Relaxed structures: Ca2ZnGa6

Films of Ca2ZnGa6 with (110) faces were cut to different thicknesses. Each has the bulk's composition, and bare surfaces. Indices refer to the conventional cell of the ordered crystal (C2/m). The in-plane lattice was held at the bulk's, and all atoms relaxed.

Ca2ZnGa6 (C2/m), relaxed in PBEsol:
{"group": "C2/m", "cell": {"a": 10.165, "b": 5.875, "c": 6.038, "beta": 106.01}, "sites": [["Ca", "4i", 0.1477, 0.5, 0.8518], ["Ga", "4i", 0.12, 0, 0.6756], ["Ga", "8j", 0.1343, 0.2753, 0.3362], ["Zn", "2a", 0, 0, 0]]}

The (110) surface of Ca2ZnGa6 (C2/m), 5.0 Å film, relaxed in r2SCAN:
9
Lattice="6.0976 -0.0233 0 -1.4393 5.737 0 0 0 17.1256" pbc="T T F"
Ca 0.548 5.54 6.726
Ga 2.208 2.843 7.349
Ga 3.874 4.73 7.343
Ga 4.303 1.405 7.702
Zn -0.012 3.044 8.563
Ga 1.771 4.66 9.424
Ga 2.2 1.334 9.783
Ga 3.866 3.221 9.777
Ca 5.527 0.524 10.4

The (110) surface of Ca2ZnGa6 (C2/m), 5.0 Å film, relaxed in PBEsol:
9
Lattice="6.038 0.0011 0 -1.4024 5.7003 0 0 0 17.1256" pbc="T T F"
Ca 0.567 5.527 6.769
Ga 2.194 2.851 7.319
Ga 3.878 4.703 7.413
Ga 4.294 1.421 7.665
Zn 0.001 3.027 8.563
Ga 1.745 4.635 9.461
Ga 2.162 1.353 9.712
Ga 3.845 3.205 9.807
Ca 5.472 0.529 10.357

The (110) surface of Ca2ZnGa6 (C2/m), 10.1 Å film, relaxed in r2SCAN (doubtful: the cells may differ in a second way, such as a distortion that only some of them made, so their differences needn't come from the stated change):
18
Lattice="6.0976 -0.0233 0 -1.4393 5.737 0 0 0 22.1606" pbc="T T F"
Ca 1.159 0.291 6.751
Ga 1.632 3.639 6.844
Ga 4.285 0.525 7.259
Ga 3.846 3.921 8.138
Zn 0.034 3.1 8.87
Ga 2.381 1.938 8.95
Ga 1.612 5.124 9.274
Ca 0.042 0.126 10.366
Ga 4.381 2.737 10.653
Ga 3.121 0.635 11.507
Ca 1.362 3.269 11.794
Ga 4.45 3.985 12.886
Ga 5.12 1.434 13.211
Zn 1.37 0.295 13.291
Ga 2.216 5.187 14.023
Ga 3.217 2.847 14.902
Ga 4.431 5.47 15.317
Ca 0.245 3.104 15.409

The (110) surface of Ca2ZnGa6 (C2/m), 10.1 Å film, relaxed in PBEsol (doubtful: the cells may differ in a second way, such as a distortion that only some of them made, so their differences needn't come from the stated change):
18
Lattice="6.038 0.0011 0 -1.4024 5.7003 0 0 0 22.1606" pbc="T T F"
Ca 1.23 0.584 6.772
Ga 1.598 3.806 6.773
Ga 4.34 0.87 7.53
Ga 3.947 3.917 7.82
Zn 0.053 3.012 8.837
Ga 2.39 2.057 9.117
Ga 1.716 5.012 9.268
Ca 0.1 0.1 10.293
Ga 4.367 2.772 10.672
Ga 3.075 0.611 11.488
Ca 1.304 3.282 11.867
Ga 4.323 4.071 12.892
Ga 5.052 1.326 13.044
Zn 1.351 0.37 13.324
Ga 2.093 5.166 14.341
Ga 3.102 2.513 14.63
Ca 0.175 2.798 15.388
Ga 4.442 5.277 15.388

The (110) surface of Ca2ZnGa6 (C2/m), 15.1 Å film, relaxed in r2SCAN:
27
Lattice="6.0976 -0.0233 0 -1.4393 5.737 0 0 0 27.1955" pbc="T T F"
Ga 2.343 2.548 6.424
Ca 0.478 5.3 6.578
Ga 4.505 1.279 7.519
Ga 3.758 4.265 7.661
Zn -0.048 3.099 8.749
Ga 2.328 2.064 9.097
Ga 1.776 4.928 9.284
Ca 0.088 0.11 10.189
Ga 4.403 2.757 10.646
Ga 3.023 0.66 11.406
Ca 1.313 3.323 11.865
Ga 5.151 1.309 12.925
Ga 4.417 4.124 12.879
Zn 1.416 0.351 13.598
Ga 3.074 2.291 14.317
Ga 2.34 5.107 14.271
Ca 0.08 3.115 15.33
Ga 5.906 0.018 15.789
Ga 3.088 3.658 16.55
Ca 2.744 0.592 17.006
Ga 5.714 1.487 17.912
Ga -0.935 4.375 18.099
Zn 1.441 3.339 18.446
Ga 3.732 2.15 19.534
Ga 2.985 5.136 19.676
Ca 0.914 1.139 20.617
Ga -0.95 3.891 20.772

The (110) surface of Ca2ZnGa6 (C2/m), 15.1 Å film, relaxed in PBEsol:
27
Lattice="6.038 0.0011 0 -1.4024 5.7003 0 0 0 27.1955" pbc="T T F"
Ga 2.088 2.77 6.585
Ca 0.187 5.546 6.733
Ga 4.418 1.246 7.477
Ga 3.755 4.179 7.849
Zn 0.022 3.049 8.689
Ga 2.319 1.929 9.161
Ga 1.734 4.932 9.299
Ca 0.065 0.099 10.286
Ga 4.378 2.748 10.605
Ga 3.012 0.628 11.495
Ca 1.322 3.287 11.861
Ga 4.399 4.099 12.865
Ga 5.123 1.364 12.951
Zn 1.404 0.355 13.598
Ga 2.32 5.047 14.245
Ga 3.044 2.311 14.33
Ca 0.083 3.122 15.335
Ga 5.833 0.082 15.701
Ga 3.065 3.663 16.591
Ca 2.742 0.61 16.91
Ga -0.329 1.478 17.897
Ga -0.914 4.481 18.034
Zn 1.382 3.361 18.507
Ga 3.687 2.232 19.346
Ga 3.025 5.164 19.718
Ca 1.218 0.864 20.463
Ga -0.683 3.64 20.611

The (110) surface of Ca2ZnGa6 (C2/m), 20.1 Å film, relaxed in r2SCAN:
36
Lattice="6.0976 -0.0233 0 -1.4393 5.737 0 0 0 32.2304" pbc="T T F"
Ga 2.274 2.608 6.438
Ca 0.386 5.374 6.596
Ga 4.456 1.301 7.506
Ga 3.704 4.298 7.679
Zn -0.073 3.108 8.728
Ga 2.289 2.055 9.093
Ga 1.725 4.951 9.273
Ca 0.048 0.114 10.201
Ga 4.364 2.759 10.618
Ga 3.01 0.656 11.401
Ca 1.292 3.324 11.846
Ga 5.132 1.333 12.929
Ga 4.411 4.11 12.875
Zn 1.416 0.37 13.527
Ga 2.303 5.098 14.214
Ga 3.05 2.329 14.304
Ca 0.07 3.1 15.35
Ga 5.89 0.008 15.674
Ga 3.028 3.714 16.556
Ca 2.751 0.646 16.88
Ga -0.23 1.417 17.927
Ga -0.922 4.385 18.017
Zn 1.404 3.376 18.703
Ga 3.786 2.389 19.302
Ga 3.067 5.349 19.355
Ca 1.528 0.422 20.385
Ga -0.19 3.089 20.829
Ga 4.554 0.963 21.613
Ca 2.772 3.632 22.03
Ga -0.344 4.532 22.957
Ga 0.532 1.69 23.138
Zn 2.893 0.638 23.502
Ga 3.774 5.161 24.551
Ga 4.462 2.421 24.724
Ca 0.995 4.109 25.635
Ga 0.547 1.138 25.793

The (110) surface of Ca2ZnGa6 (C2/m), 20.1 Å film, relaxed in PBEsol:
36
Lattice="6.038 0.0011 0 -1.4024 5.7003 0 0 0 32.2304" pbc="T T F"
Ga 2.055 2.837 6.607
Ca 0.11 5.62 6.757
Ga 4.385 1.236 7.484
Ga 3.761 4.167 7.894
Zn 0.019 3.047 8.676
Ga 2.3 1.937 9.169
Ga 1.718 4.945 9.287
Ca 0.057 0.105 10.312
Ga 4.365 2.755 10.587
Ga 3.015 0.628 11.491
Ca 1.309 3.293 11.858
Ga 4.389 4.075 12.874
Ga 5.118 1.373 12.963
Zn 1.391 0.347 13.564
Ga 2.293 5.055 14.219
Ga 3.026 2.297 14.315
Ca 0.077 3.094 15.36
Ga 5.824 0.049 15.672
Ga 3.022 3.689 16.559
Ca 2.731 0.642 16.87
Ga -0.218 1.44 17.915
Ga -0.888 4.382 18.011
Zn 1.417 3.389 18.666
Ga 3.728 2.365 19.268
Ga 3.054 5.363 19.357
Ca 1.498 0.444 20.372
Ga -0.207 3.109 20.739
Ga 4.481 0.983 21.643
Ca 2.75 3.632 21.918
Ga -0.313 4.492 22.943
Ga 0.508 1.8 23.062
Zn 2.789 0.689 23.554
Ga 3.682 5.271 24.336
Ga 4.461 2.502 24.746
Ca 1.295 3.817 25.473
Ga 0.752 0.899 25.624
